Relaxed structures: Ca8La2Y6Te15S

A second S atom was put on Te sites at different distances from the first, in S-doped Ca4LaY3Te8. All runs used one cell of 32 atoms, in which the atoms and the lattice relaxed.

Ca8La2Y6Te15S (Cm), relaxed in r2SCAN:
{"group": "Cm", "cell": {"a": 15.252, "b": 8.81, "c": 15.452, "beta": 109.1}, "sites": [["Ca", "2a", 0.0003, 0, 0.5003], ["Ca", "2a", 0.0023, 0, 0.9976], ["Ca", "2a", 0.4933, 0, 0.5093], ["Ca", "2a", 0.4993, 0, 0.9977], ["Ca", "4b", 0.2479, 0.2457, 0.9975], ["Ca", "4b", 0.258, 0.2369, 0.5092], ["La", "2a", 0.2496, 0.5, 0.2522], ["La", "2a", 0.2596, 0, 0.7431], ["S", "2a", 0.3795, 0, 0.6247], ["Te", "2a", 0.1176, 0, 0.8637], ["Te", "2a", 0.1223, 0.5, 0.3818], ["Te", "2a", 0.1248, 0.5, 0.8717], ["Te", "2a", 0.1255, 0, 0.3745], ["Te", "2a", 0.3764, 0, 0.1278], ["Te", "2a", 0.3772, 0.5, 0.6276], ["Te", "2a", 0.3788, 0.5, 0.1242], ["Te", "4b", 0.1223, 0.2552, 0.6247], ["Te", "4b", 0.1229, 0.2444, 0.1246], ["Te", "4b", 0.3767, 0.257, 0.8751], ["Te", "4b", 0.3774, 0.2431, 0.3772], ["Y", "2a", 0.2499, 0.5, 0.7477], ["Y", "2a", 0.2504, 0, 0.251], ["Y", "4b", 0.0011, 0.2511, 0.2519], ["Y", "4b", 0.4901, 0.2284, 0.7422]]}

Ca8La2Y6Te15S (Cm), relaxed in PBEsol:
{"group": "Cm", "cell": {"a": 15.024, "b": 8.677, "c": 15.239, "beta": 109.07}, "sites": [["Ca", "2a", 0.0002, 0, 0.5], ["Ca", "2a", 0.0023, 0, 0.9976], ["Ca", "2a", 0.4927, 0, 0.5098], ["Ca", "2a", 0.4995, 0, 0.9981], ["Ca", "4b", 0.2479, 0.2453, 0.9976], ["Ca", "4b", 0.2584, 0.2361, 0.5094], ["La", "2a", 0.2493, 0.5, 0.2524], ["La", "2a", 0.2588, 0, 0.7429], ["S", "2a", 0.3793, 0, 0.6256], ["Te", "2a", 0.117, 0, 0.8628], ["Te", "2a", 0.1227, 0.5, 0.3833], ["Te", "2a", 0.1249, 0.5, 0.8721], ["Te", "2a", 0.1256, 0, 0.3745], ["Te", "2a", 0.3764, 0, 0.1275], ["Te", "2a", 0.3772, 0.5, 0.6274], ["Te", "2a", 0.3786, 0.5, 0.1241], ["Te", "4b", 0.1223, 0.2551, 0.6241], ["Te", "4b", 0.1228, 0.2445, 0.1245], ["Te", "4b", 0.3768, 0.2569, 0.875], ["Te", "4b", 0.3775, 0.2432, 0.3772], ["Y", "2a", 0.2495, 0.5, 0.7475], ["Y", "2a", 0.2504, 0, 0.2508], ["Y", "4b", 0.0013, 0.2515, 0.252], ["Y", "4b", 0.4907, 0.229, 0.7419]]}

Ca4LaY3Te7S (P1), close pair, relaxed in r2SCAN:
32
Lattice="-8.7153 0.0021 0.0022 -4.3558 -7.604 0.0045 4.3546 -2.5426 14.5255" pbc="T T T"
Te -4.357 -5.124 1.823
Te -6.588 -1.23 1.808
Te -2.129 -1.231 1.806
Te -8.714 -5.056 1.856
Y -6.545 -6.318 3.676
Y -2.168 -6.318 3.674
La -4.358 -2.546 3.696
Y -0.001 -2.548 3.691
Te -4.356 -7.583 5.463
Te -8.715 -7.536 5.512
Te -6.592 -3.845 5.582
Te -2.125 -3.846 5.581
Ca -6.525 -8.732 7.399
Ca -2.191 -8.733 7.398
Ca -4.359 -5.196 7.547
Ca -0.001 -5.201 7.505
S -6.63 -6.342 9.079
S -2.087 -6.343 9.078
Te -0.002 -2.607 9.11
Te -4.359 -2.496 9.098
La -4.358 -7.406 10.693
Y 0 -7.418 10.691
Y -6.47 -4.057 10.734
Y -2.249 -4.059 10.733
Te -6.582 -8.907 12.535
Te -2.134 -8.908 12.534
Te -0.001 -5.052 12.635
Te -4.36 -5.018 12.756
Ca -4.359 -10.099 14.459
Ca -0.001 -10.093 14.46
Ca -6.552 -6.38 14.479
Ca -2.168 -6.38 14.477

Ca4LaY3Te7S (P1), close pair, relaxed in PBEsol:
32
Lattice="-8.5815 0.0028 0.003 -4.2883 -7.4899 0.0079 4.2866 -2.5108 14.3331" pbc="T T T"
Te -8.581 -4.983 1.838
Te -4.29 -5.045 1.79
Te -6.485 -1.216 1.781
Te -2.098 -1.218 1.779
Y -6.433 -6.222 3.63
Y -2.147 -6.223 3.629
Y 0 -2.511 3.642
La -4.291 -2.517 3.651
Te -4.29 -7.483 5.398
Te -8.581 -7.422 5.434
Te -6.497 -3.785 5.524
Te -2.086 -3.786 5.523
Ca -6.443 -8.591 7.312
Ca -2.139 -8.593 7.31
Ca -4.292 -5.119 7.418
Ca -0.002 -5.143 7.424
S -6.5 -6.239 8.968
S -2.084 -6.241 8.966
Te -0.002 -2.56 8.952
Te -4.293 -2.485 9.003
Y 0 -7.295 10.543
La -4.291 -7.332 10.559
Y -6.435 -3.982 10.602
Y -2.151 -3.984 10.6
Te -6.487 -8.787 12.364
Te -2.096 -8.788 12.362
Te -0.003 -4.989 12.506
Te -4.293 -4.937 12.551
Ca -0.002 -9.953 14.273
Ca -4.292 -9.947 14.276
Ca -6.438 -6.296 14.286
Ca -2.149 -6.298 14.285

Ca4LaY3Te7S (C2/m), middle pair, relaxed in r2SCAN:
{"group": "C2/m", "cell": {"a": 15.175, "b": 8.77, "c": 15.349, "beta": 109.0}, "sites": [["Ca", "2a", 0, 0, 0], ["Ca", "2b", 0, 0.5, 0], ["Ca", "2c", 0, 0, 0.5], ["Ca", "2d", 0, 0.5, 0.5], ["Ca", "4e", 0.25, 0.25, 0], ["Ca", "4f", 0.25, 0.25, 0.5], ["La", "4i", 0.2409, 0.5, 0.2588], ["S", "4i", 0.1192, 0.5, 0.377], ["Te", "4i", 0.1183, 0, 0.8651], ["Te", "4i", 0.124, 0.5, 0.8715], ["Te", "4i", 0.1244, 0, 0.3746], ["Te", "8j", 0.1223, 0.2559, 0.6228], ["Te", "8j", 0.1231, 0.2439, 0.1251], ["Y", "4i", 0.2498, 0.5, 0.7476], ["Y", "8j", 0.0096, 0.2701, 0.2594]]}

Ca4LaY3Te7S (C2/m), middle pair, relaxed in PBEsol:
{"group": "C2/m", "cell": {"a": 14.956, "b": 8.643, "c": 15.133, "beta": 108.99}, "sites": [["Ca", "2a", 0, 0, 0], ["Ca", "2b", 0, 0.5, 0], ["Ca", "2c", 0, 0, 0.5], ["Ca", "2d", 0, 0.5, 0.5], ["Ca", "4e", 0.25, 0.25, 0], ["Ca", "4f", 0.25, 0.25, 0.5], ["La", "4i", 0.2411, 0.5, 0.7591], ["S", "4i", 0.12, 0.5, 0.8779], ["Te", "4i", 0.1178, 0, 0.3642], ["Te", "4i", 0.1241, 0.5, 0.3719], ["Te", "4i", 0.1242, 0, 0.8744], ["Te", "8j", 0.1223, 0.2556, 0.1227], ["Te", "8j", 0.123, 0.2439, 0.6251], ["Y", "4i", 0.2494, 0.5, 0.2475], ["Y", "8j", 0.0096, 0.2705, 0.7599]]}

Ca4LaY3Te7S (Cm), far pair, relaxed in r2SCAN:
{"group": "Cm", "cell": {"a": 15.154, "b": 8.762, "c": 15.348, "beta": 109.1}, "sites": [["Ca", "2a", 0.006, 0.5, 0.9918], ["Ca", "2a", 0.0072, 0.5, 0.4915], ["Ca", "2a", 0.4976, 0.5, 0.5024], ["Ca", "2a", 0.4981, 0.5, 0.0022], ["Ca", "4b", 0.2442, 0.2663, 0.993], ["Ca", "4b", 0.2444, 0.2663, 0.4936], ["La", "2a", 0.2416, 0.5, 0.256], ["La", "2a", 0.2516, 0, 0.7497], ["S", "2a", 0.1201, 0.5, 0.3738], ["S", "2a", 0.1237, 0.5, 0.8712], ["Te", "2a", 0.1206, 0, 0.8758], ["Te", "2a", 0.1234, 0, 0.3734], ["Te", "2a", 0.3741, 0, 0.1224], ["Te", "2a", 0.3779, 0.5, 0.6367], ["Te", "2a", 0.378, 0, 0.6184], ["Te", "2a", 0.3806, 0.5, 0.1335], ["Te", "4b", 0.1228, 0.2448, 0.1234], ["Te", "4b", 0.1229, 0.2565, 0.6236], ["Te", "4b", 0.3775, 0.257, 0.8757], ["Te", "4b", 0.3776, 0.2442, 0.3757], ["Y", "2a", 0.2393, 0.5, 0.7572], ["Y", "2a", 0.2506, 0, 0.25], ["Y", "4b", 0.0075, 0.2699, 0.2558], ["Y", "4b", 0.008, 0.2713, 0.7562]]}

Ca4LaY3Te7S (Cm), far pair, relaxed in PBEsol:
{"group": "Cm", "cell": {"a": 14.935, "b": 8.636, "c": 15.131, "beta": 109.09}, "sites": [["Ca", "2a", 0.0021, 0, 0.9977], ["Ca", "2a", 0.0027, 0, 0.4974], ["Ca", "2a", 0.4922, 0, 0.5089], ["Ca", "2a", 0.4935, 0, 0.0086], ["Ca", "4b", 0.2559, 0.2324, 0.5065], ["Ca", "4b", 0.2561, 0.2324, 0.0072], ["La", "2a", 0.2482, 0.5, 0.2505], ["La", "2a", 0.2581, 0, 0.7439], ["S", "2a", 0.3763, 0, 0.1284], ["S", "2a", 0.3796, 0, 0.6266], ["Te", "2a", 0.1187, 0, 0.8654], ["Te", "2a", 0.1216, 0, 0.3618], ["Te", "2a", 0.1225, 0.5, 0.383], ["Te", "2a", 0.1265, 0.5, 0.8791], ["Te", "2a", 0.3766, 0.5, 0.6263], ["Te", "2a", 0.3793, 0.5, 0.1241], ["Te", "4b", 0.1224, 0.2557, 0.6239], ["Te", "4b", 0.1225, 0.2431, 0.1243], ["Te", "4b", 0.3772, 0.2555, 0.8766], ["Te", "4b", 0.3772, 0.2438, 0.3766], ["Y", "2a", 0.249, 0.5, 0.75], ["Y", "2a", 0.261, 0, 0.2426], ["Y", "4b", 0.4919, 0.2281, 0.2437], ["Y", "4b", 0.4928, 0.2297, 0.744]]}
